Relaxed structures: AgCu2AuSn2

In AgCu2AuSn2, every Ag atom was replaced by Ni, Pd or In. Each began in the structure of AgCu2AuSn2, and the atoms and the lattice relaxed within its symmetry.

AgCu2AuSn2 (I4mm), relaxed in PBEsol (GPAW):
{"group": "I4mm", "cell": {"a": 4.114, "c": 12.638}, "sites": [["Ag", "2a", 0, 0, 0.1309], ["Au", "2a", 0, 0, 0.8685], ["Cu", "4b", 0, 0.5, 0.001], ["Sn", "2a", 0, 0, 0.3479], ["Sn", "2a", 0, 0, 0.6506]]}

InCu2AuSn2 (I4mm), held on the lattice of AgCu2AuSn2, relaxed in PBEsol (GPAW):
{"group": "I4mm", "cell": {"a": 4.114, "c": 12.638}, "sites": [["Au", "2a", 0, 0, 0.8642], ["Cu", "4b", 0, 0.5, 0.4997], ["In", "2a", 0, 0, 0.1317], ["Sn", "2a", 0, 0, 0.3552], ["Sn", "2a", 0, 0, 0.6495]]}
